Crystal record: La4AsPSe2 (C2)

La4AsPSe2 was modelled from La2AsSe (Pmmn) by rearranging the As and Se atoms into a pattern of space group C2/c, then replacing 50% of the As by P in an ordered pattern.

We optimised the atoms and lattice with plane-wave r2SCAN in our DFT code, keeping the symmetry. We then ran the hybrid HSE06 (our DFT code) on the result. For comparison we relaxed it with PBEsol (our DFT code) and the machine-learned potential PET-OMAD-S.

Computing times, on virtual CPUs of a shared AMD EPYC server
Method | k-points | One run
r2SCAN (our DFT code) | 5×5×5 | 2.6 min on 4 CPUs
PBEsol (our DFT code) | 5×5×5 | 4.2 min on 1 CPU
r2SCAN+SOC (our DFT code) | 5×5×5 | 3.9 min on 6 CPUs
HISS (our DFT code) | 5×5×5 | 2.2 min on 16 CPUs
HSE06 (our DFT code) | 5×5×5 | 1.8 min on 16 CPUs
PET-OMAD-S | n/a | under 1 s on 1 CPU
One run is the wall time to compute the 16-atom cell from scratch, at fixed geometry with those k-points, plus any analysis of its bands, orbitals and charges, which differs between methods.

The formation energy's elemental references include orthorhombic P. HSE06 tends to make a metal's bands too wide and its moments too large, so a GGA is often nearer to measurement. The density of states is a broadened average over interpolated bands, and can be 20% or more from the value at the Fermi level itself. The k-mesh alone can make changes of about 3% in the density of states, so its trend here is hardly resolved.

Monoclinic, C2 (No. 5), with a = 8.662 Å, b = 17.285 Å, c = 7.489 Å, β = 125.1°
As 2b (0, 0.6872, 1/2), 2b (0, 0.4354, 1/2)
Se 2b (0, 0.1856, 1/2), 2a (0, 0.8129, 0), 2b (0, 0.9370, 1/2), 2a (0, 0.0598, 0)
P 2a (0, 0.3099, 0), 2a (0, 0.5627, 0)
La 4c (0.253, 0.1864, 0.007), 4c (0.243, 0.3113, 0.486), 4c (0.266, 0.9363, 0.007), 4c (0.264, 0.0613, 0.514)

Method | Formation energy (eV/atom) | Volume per atom (Å³) | Bulk modulus (GPa) | Density of states within 0.4 eV of E_F (states/eV per atom)
r2SCAN | −2.113 | 28.66 | n/a | 0.41
HSE06 | n/a | n/a | n/a | 0.33
PBEsol | −1.847 | 27.46 | n/a | 0.41
PET-OMAD-S | −1.716 | 27.77 | 69 | n/a

It has no band gap in r2SCAN. It has none in HISS or HSE06 either. r2SCAN in the program GPAW has no result, as it didn't converge within the allowed steps.

At 0 K, PET-OMAD-S finds no imaginary vibration in a supercell of 64 atoms.